LaGdV2O6 (P4/mmm)

This crystal was built from LaPrV2O6 (P4/mmm; itself made from PrVO3 by substitution) by replacing Pr by Gd.

The geometry is from PBE (420 eV cutoff) under symmetry constraints. Single-point runs followed with r2SCAN. Values from the machine-learned potential CHGNet 0.3.0 follow a separate relaxation.

Computing times, on virtual CPUs of a shared Intel Xeon (Granite Rapids) server
Method | k-points | One run
PBE | 8×8×4 | 1.7 min on 2 CPUs
r2SCAN | 8×8×4 | 4.5 min on 1 CPU
CHGNet 0.3.0 | n/a | under 1 s on 1 CPU
One run is the wall time to compute the 10-atom cell from scratch, at fixed geometry with those k-points, plus any analysis of its bands, orbitals and charges, which differs between methods.

A machine-learned potential finds that this structure, once disturbed, distorts and gains at least 173 meV per atom. In a related crystal, the spin moment per atom still moved on a denser k-mesh. PBE often misses the gap of magnetic compounds like this one. PBE: Without U the 4f levels lie too near the Fermi level. r2SCAN: Without U the 4f levels lie too near the Fermi level. Bulk LaGdV2O6 was computed with parallel spins. At its relaxed geometry under PBE, the lower of two antiparallel starts ends about 1620 meV per magnetic atom lower, so the moment, gap and stability given are not the ground state's.

The crystal is tetragonal (P4/mmm). Its primitive cell in POSCAR format:
LaGdV2O6
1.0
3.8741 0 0
0 3.8741 0
0 0 7.7329
O V La Gd
6 2 1 1
Direct
0.5 0.5 0
0.5 0 0.2526
0 0.5 0.2526
0.5 0.5 0.5
0.5 0 0.7474
0 0.5 0.7474
0.5 0.5 0.2529
0.5 0.5 0.7471
0 0 0
0 0 0.5

At 0 K, CHGNet 0.3.0 finds it unstable, with imaginary vibration at the zone centre (down to 157i cm⁻¹).

Property | Method and value
Formation energy (eV/atom) | PBE gives −2.786
Spin moment per atom (μB) | PBE gives 0.89, r2SCAN gives 1.09
Volume per atom (Å³) | PBE gives 11.61, CHGNet 0.3.0 gives 12.10

It has no band gap in PBE, and the states at the Fermi level are mainly V d and Gd f.